Relaxed structures: Cs2HgBr

Films of Cs2HgBr with (001) faces were cut to different thicknesses. Each has the bulk's composition, and bare surfaces. Indices refer to the conventional cell of the ordered crystal (Cmcm). The in-plane lattice was held at the bulk's, and all atoms relaxed.

Cs2HgBr (Cmcm), relaxed in PBEsol:
{"group": "Cmcm", "cell": {"a": 5.1, "b": 29.473, "c": 5.163}, "sites": [["Br", "4c", 0, 0.1919, 0.75], ["Cs", "4c", 0, 0.0694, 0.75], ["Cs", "4c", 0, 0.3124, 0.75], ["Hg", "4c", 0, 0.4751, 0.75]]}

The (001) surface of Cs2HgBr (Cmcm), 5.2 Å film, relaxed in r2SCAN:
8
Lattice="15.1538 -0.0216 0 -0.8901 5.1388 0 0 0 15.5777" pbc="T T F"
Cs 12.253 4.769 6.146
Br 8.615 4.139 6.637
Hg 0.507 2.734 6.691
Cs 5.059 3.523 6.687
Br 5.648 0.978 8.941
Cs 9.204 1.594 8.891
Hg 13.757 2.383 8.887
Cs 2.011 0.348 9.431

The (001) surface of Cs2HgBr (Cmcm), 5.2 Å film, relaxed in PBEsol:
8
Lattice="14.948 0.0007 0 -0.8706 5.0263 0 0 0 15.5777" pbc="T T F"
Cs 12.087 4.682 6.207
Hg 0.476 2.671 6.68
Cs 5.021 3.458 6.708
Br 8.501 4.061 6.651
Br 5.576 0.966 8.926
Cs 9.056 1.569 8.87
Hg 13.601 2.356 8.898
Cs 1.991 0.345 9.371

The (001) surface of Cs2HgBr (Cmcm), 7.7 Å film, relaxed in r2SCAN:
12
Lattice="15.1538 -0.0216 0 -0.8901 5.1388 0 0 0 18.1554" pbc="T T F"
Cs 12.126 4.747 6.298
Hg 0.403 2.716 6.562
Cs 5.175 3.543 6.603
Br 8.583 4.133 6.616
Cs 1.889 0.327 9.078
Br 5.585 0.967 9.078
Cs 9.34 1.618 9.078
Hg 13.835 2.397 9.078
Br 8.583 4.133 11.539
Hg 0.403 2.716 11.594
Cs 5.175 3.543 11.552
Cs 12.126 4.747 11.857

The (001) surface of Cs2HgBr (Cmcm), 7.7 Å film, relaxed in PBEsol:
12
Lattice="14.948 0.0007 0 -0.8706 5.0263 0 0 0 18.1554" pbc="T T F"
Cs 11.958 4.66 6.359
Hg 0.38 2.654 6.582
Cs 5.139 3.479 6.649
Br 8.477 4.057 6.651
Cs 1.855 0.321 9.078
Br 5.513 0.955 9.078
Cs 9.213 1.596 9.078
Hg 13.658 2.366 9.078
Cs 5.139 3.479 11.506
Br 8.477 4.057 11.504
Hg 0.38 2.654 11.574
Cs 11.958 4.66 11.797

The (001) surface of Cs2HgBr (Cmcm), 10.3 Å film, relaxed in r2SCAN:
16
Lattice="15.1538 -0.0216 0 -0.8901 5.1388 0 0 0 20.733" pbc="T T F"
Cs 12.208 4.761 6.239
Hg 0.534 2.739 6.588
Cs 5.187 3.545 6.606
Br 8.644 4.144 6.638
Br 5.66 0.98 9
Cs 9.278 1.607 9.036
Hg 13.967 2.419 8.999
Cs 2.045 0.354 9.205
Cs 12.219 4.763 11.528
Hg 0.297 2.698 11.734
Cs 4.986 3.51 11.697
Br 8.604 4.137 11.733
Br 5.62 0.973 14.095
Cs 9.076 1.572 14.127
Hg 13.729 2.378 14.145
Cs 2.055 0.356 14.494

The (001) surface of Cs2HgBr (Cmcm), 10.3 Å film, relaxed in PBEsol:
16
Lattice="14.948 0.0007 0 -0.8706 5.0263 0 0 0 20.733" pbc="T T F"
Cs 12.049 4.676 6.345
Hg 0.505 2.676 6.61
Cs 5.167 3.484 6.659
Br 8.551 4.07 6.696
Br 5.589 0.968 9.007
Hg 13.801 2.391 9.025
Cs 9.143 1.584 9.061
Cs 2.022 0.35 9.191
Cs 12.055 4.677 11.542
Hg 0.277 2.636 11.708
Cs 4.934 3.443 11.672
Br 8.488 4.059 11.726
Br 5.527 0.957 14.037
Cs 8.91 1.543 14.074
Hg 13.573 2.351 14.123
Cs 2.029 0.351 14.388
